Relaxed structures: Y3RhPd2In2Sn

Films of Y3RhPd2In2Sn with (010) faces were cut to different thicknesses. Each has the bulk's composition, and bare surfaces. Indices refer to the conventional cell of the ordered crystal (Amm2). On the hexagonal axes of the simpler crystal in which In and Sn aren't told apart, (010) is of the type {10-10}. The in-plane lattice was held at the bulk's, and all atoms relaxed.

Y3RhPd2In2Sn (Amm2), relaxed in PBEsol:
{"group": "Amm2", "cell": {"a": 3.759, "b": 13.159, "c": 7.608}, "sites": [["In", "4d", 0, 0.13, 0.2711], ["Pd", "4d", 0, 0.1657, 0.9005], ["Rh", "2b", 0.5, 0, 0.4086], ["Sn", "2a", 0, 0, 0.6612], ["Y", "2b", 0.5, 0, 0.0003], ["Y", "4e", 0.5, 0.2013, 0.6036]]}

The (010) surface of Y3RhPd2In2Sn (Amm2), 6.6 Å film, relaxed in r2SCAN:
9
Lattice="7.6784 0 0 0 3.8025 0 0 0 18.3006" pbc="T T F"
Y 6.892 0 6.704
In 1.816 1.901 7.215
Pd 4.624 1.901 7.17
Rh 0.618 0 9.15
Y 3.727 0 9.15
Sn 6.456 1.901 9.15
In 1.816 1.901 11.086
Pd 4.624 1.901 11.13
Y 6.892 0 11.597

The (010) surface of Y3RhPd2In2Sn (Amm2), 6.6 Å film, relaxed in PBEsol:
9
Lattice="7.6078 0 0 0 3.7597 0 0 0 18.3006" pbc="T T F"
Y 6.803 0 6.712
Pd 4.587 1.88 7.161
In 1.8 1.88 7.271
Rh 0.618 0 9.15
Y 3.736 0 9.15
Sn 6.387 1.88 9.15
In 1.8 1.88 11.03
Pd 4.587 1.88 11.14
Y 6.803 0 11.589

The (010) surface of Y3RhPd2In2Sn (Amm2), 13.2 Å film, relaxed in r2SCAN:
18
Lattice="7.6784 0 0 0 3.8025 0 0 0 24.8802" pbc="T T F"
Y 6.928 0 6.715
In 1.853 1.901 7.113
Pd 4.665 1.901 7.133
Rh 0.661 0 9.075
Y 3.772 0 9.097
Sn 6.453 1.901 9.238
In 1.71 1.901 10.812
Pd 4.567 1.901 11.312
Y 6.858 0 11.857
Y 3.018 0 13.023
Pd 0.728 1.901 13.569
In 5.549 1.901 14.068
Sn 2.613 1.901 15.642
Rh 4.5 0 15.805
Y 7.611 0 15.783
Pd 0.826 1.901 17.747
In 5.692 1.901 17.767
Y 3.089 0 18.165

The (010) surface of Y3RhPd2In2Sn (Amm2), 13.2 Å film, relaxed in PBEsol:
18
Lattice="7.6078 0 0 0 3.7597 0 0 0 24.8802" pbc="T T F"
Y 6.836 0 6.754
In 1.841 1.88 7.17
Pd 4.625 1.88 7.165
Rh 0.671 0 9.076
Y 3.749 0 9.13
Sn 6.389 1.88 9.271
In 1.694 1.88 10.827
Pd 4.522 1.88 11.326
Y 6.796 0 11.861
Y 2.992 0 13.019
Pd 0.718 1.88 13.554
In 5.498 1.88 14.053
Sn 2.585 1.88 15.61
Rh 4.475 0 15.804
Y 7.553 0 15.75
Pd 0.821 1.88 17.716
In 5.645 1.88 17.71
Y 3.032 0 18.126

The (010) surface of Y3RhPd2In2Sn (Amm2), 19.7 Å film, relaxed in r2SCAN:
27
Lattice="7.6784 0 0 0 3.8025 0 0 0 31.4597" pbc="T T F"
Y 6.947 0 6.688
In 1.869 1.901 7.092
Pd 4.682 1.901 7.108
Rh 0.681 0 9.051
Y 3.791 0 9.078
Sn 6.467 1.901 9.208
In 1.733 1.901 10.794
Pd 4.575 1.901 11.287
Y 6.859 0 11.82
Y 3.027 0 13.053
Pd 0.734 1.901 13.537
In 5.554 1.901 14.019
Rh 4.498 0 15.73
Y 7.638 0 15.73
Sn 2.585 1.901 15.73
In 5.554 1.901 17.441
Pd 0.734 1.901 17.923
Y 3.027 0 18.407
Y 6.859 0 19.64
Pd 4.575 1.901 20.173
In 1.733 1.901 20.666
Sn 6.467 1.901 22.252
Rh 0.681 0 22.408
Y 3.791 0 22.381
In 1.869 1.901 24.368
Pd 4.682 1.901 24.351
Y 6.947 0 24.772

The (010) surface of Y3RhPd2In2Sn (Amm2), 19.7 Å film, relaxed in PBEsol:
27
Lattice="7.6078 0 0 0 3.7597 0 0 0 31.4597" pbc="T T F"
Y 6.85 0 6.749
In 1.854 1.88 7.172
Pd 4.638 1.88 7.161
Rh 0.689 0 9.078
Y 3.767 0 9.135
Sn 6.403 1.88 9.264
In 1.718 1.88 10.836
Pd 4.532 1.88 11.326
Y 6.803 0 11.849
Y 2.999 0 13.076
Pd 0.73 1.88 13.554
In 5.507 1.88 14.021
Rh 4.467 0 15.73
Y 7.565 0 15.73
Sn 2.552 1.88 15.73
In 5.507 1.88 17.438
Pd 0.73 1.88 17.906
Y 2.999 0 18.384
Y 6.803 0 19.611
Pd 4.532 1.88 20.134
In 1.718 1.88 20.624
Sn 6.403 1.88 22.196
Y 3.767 0 22.325
Rh 0.689 0 22.381
In 1.854 1.88 24.288
Pd 4.638 1.88 24.299
Y 6.85 0 24.711
